Crystal record: CaCrCl6 (R-3)

CaCrCl6 was derived from CaCrF6 (R-3) by replacing F by Cl.

The geometry is from r2SCAN (our DFT code, 500 eV cutoff) under symmetry constraints. Values from PBEsol (our DFT code) and r2SCAN+rVV10 (our DFT code) follow a separate relaxation.

Computing times, on virtual CPUs of a shared AMD EPYC server
Method | k-points | One run
r2SCAN (our DFT code) | 7×7×7 | 1.7 min on 1 CPU
PBEsol (our DFT code) | 7×7×7 | 60 s on 1 CPU
r2SCAN+SOC (VASP) | 7×7×7 | not given
r2SCAN+rVV10 (our DFT code) | 7×7×7 | 51 s on 1 CPU
HSE06 (our DFT code) | 6×6×6 | 77 s on 8 CPUs
One run is the wall time to compute the 8-atom cell from scratch, at fixed geometry with those k-points, plus any analysis of its bands, orbitals and charges, which differs between methods.

r2SCAN tends to overstate a metal's moments. r2SCAN often misses the gap of magnetic compounds like this one. Bulk CaCrCl6 was computed with parallel spins. At its relaxed geometry under PBEsol, the lower of two antiparallel starts ends about 50 meV per magnetic atom higher, and no other order was tried.

The crystal is trigonal (R-3). Its primitive cell in extended XYZ format, in Å:
8
Lattice="3.1332 1.8089 5.6475 -3.1332 1.8089 5.6475 0 -3.6179 5.6475" pbc="T T T"
Cl 1.899 0.138 9.781
Cl -1.899 -0.138 7.162
Cl -0.83 -1.713 9.781
Cl 0.83 1.713 7.162
Cl -1.069 1.576 9.781
Cl 1.069 -1.576 7.162
Ca 0 0 0
Cr 0 0 8.471

Formation energy (eV/atom): r2SCAN gives −1.674, PBEsol gives −1.449, r2SCAN+rVV10 gives −1.748
Spin moment per atom (μB): r2SCAN gives 0.25, PBEsol gives 0.25, r2SCAN+rVV10 gives 0.25
Volume per atom (Å³): r2SCAN gives 24.01, PBEsol gives 23.08, r2SCAN+rVV10 gives 23.30
Bulk modulus (GPa): r2SCAN gives 27, PBEsol gives 25

It has no band gap in r2SCAN, and the states at the Fermi level are mainly Cl p and Cr d. Local-orbital LDA in the program SIESTA disagrees on the volume per atom, giving 21.31 Å³. PBEsol+DMFT in the program w2dynamics has no result, as its self-consistent loop didn't settle.

At 0 K, PBEsol finds no imaginary vibration at the zone centre.